Relaxed structures: Sr

Films of Sr with (001) faces were cut to different thicknesses. Each has the bulk's composition, and bare surfaces. The in-plane lattice was held at the bulk's, and all atoms relaxed.

The (001) surface of Sr (Fm-3m), 9.0 Å film, relaxed in PBE (VASP):
3
Lattice="4.2536 0 0 0 4.2536 0 0 0 19.0155" pbc="T T F"
Sr 2.127 2.127 6.538
Sr 0 0 9.508
Sr 2.127 2.127 12.477

The (001) surface of Sr (Fm-3m), 12.0 Å film, relaxed in PBE (VASP):
4
Lattice="4.2536 0 0 0 4.2536 0 0 0 22.0232" pbc="T T F"
Sr 2.127 2.127 6.511
Sr 0 0 9.492
Sr 2.127 2.127 12.531
Sr 0 0 15.512

The (001) surface of Sr (Fm-3m), 15.0 Å film, relaxed in PBE (VASP):
5
Lattice="4.2536 0 0 0 4.2536 0 0 0 25.0309" pbc="T T F"
Sr 2.127 2.127 6.504
Sr 0 0 9.466
Sr 2.127 2.127 12.515
Sr 0 0 15.565
Sr 2.127 2.127 18.527

The (001) surface of Sr (Fm-3m), 18.0 Å film, relaxed in PBE (VASP):
6
Lattice="4.2536 0 0 0 4.2536 0 0 0 28.0387" pbc="T T F"
Sr 2.127 2.127 6.484
Sr 0 0 9.461
Sr 2.127 2.127 12.492
Sr 0 0 15.547
Sr 2.127 2.127 18.578
Sr 0 0 21.554
